Relaxed structures: BeFeNiSi

The outermost plane of Be on both faces of a (110) film of BeFeNiSi was replaced by Mg, Zn or Ga. The film has 16 atoms in its cell. They relaxed, at the in-plane lattice that an earlier step gave it.

A (110) film of BeFeNiSi, about 8 Å thick, relaxed in PBEsol (VASP) (doubtful):
16
Lattice="5.3481 0 0 0 3.7817 0 0 0 18.6725" pbc="T T F"
Si 2.653 1.891 6.416
Be 0.013 1.891 6.485
Fe 1.357 0 6.568
Ni 4.003 0 6.565
Si 0.009 0 8.38
Be 2.657 0 8.397
Ni 1.351 1.891 8.419
Fe 4.002 1.891 8.386
Fe 1.328 0 10.286
Ni 4.025 0 10.254
Si 2.683 1.891 10.293
Be 5.331 1.891 10.275
Ni 1.329 1.891 12.107
Fe 4.031 1.891 12.105
Be 2.687 0 12.187
Si 5.327 0 12.256

A (110) film of BeFeNiSi, about 8 Å thick, with Mg for the outermost Be, spin-polarized, relaxed in PBEsol (VASP):
16
Lattice="5.3481 0 0 0 3.7817 0 0 0 18.8397" pbc="T T F"
Mg 5.32 1.891 5.654
Si 2.648 1.891 6.487
Fe 1.409 0 6.682
Ni 3.93 0 6.681
Fe 4.022 1.891 8.436
Si 0.025 0 8.478
Ni 1.367 1.891 8.494
Be 2.672 0 8.567
Ni 4.041 0 10.346
Be 5.346 1.891 10.273
Fe 1.348 0 10.403
Si 2.699 1.891 10.361
Ni 1.256 1.891 12.158
Fe 4.083 1.891 12.157
Si 5.322 0 12.352
Mg 2.646 0 13.186

A (110) film of BeFeNiSi, about 8 Å thick, with Zn for the outermost Be, spin-polarized, relaxed in PBEsol (VASP):
16
Lattice="5.3481 0 0 0 3.7817 0 0 0 18.8397" pbc="T T F"
Zn 5.326 1.891 5.995
Si 2.648 1.891 6.477
Fe 1.381 0 6.658
Ni 3.953 0 6.658
Fe 4.022 1.891 8.443
Si 0.025 0 8.491
Be 2.672 0 8.532
Ni 1.365 1.891 8.495
Ni 4.039 0 10.344
Si 2.7 1.891 10.349
Be 5.346 1.891 10.308
Fe 1.348 0 10.396
Ni 1.279 1.891 12.182
Fe 4.055 1.891 12.182
Si 5.322 0 12.363
Zn 2.652 0 12.845

A (110) film of BeFeNiSi, about 8 Å thick, with Ga for the outermost Be, spin-polarized, relaxed in PBEsol (VASP):
16
Lattice="5.3481 0 0 0 3.7817 0 0 0 18.8397" pbc="T T F"
Ga 5.345 1.891 5.981
Si 2.651 1.891 6.536
Fe 1.343 0 6.619
Ni 3.985 0 6.62
Si 0.023 0 8.48
Be 2.668 0 8.468
Ni 1.352 1.891 8.504
Fe 4.025 1.891 8.47
Ni 4.026 0 10.335
Fe 1.351 0 10.37
Si 2.697 1.891 10.36
Be 5.342 1.891 10.372
Ni 1.311 1.891 12.219
Fe 4.017 1.891 12.221
Si 5.325 0 12.304
Ga 2.671 0 12.858
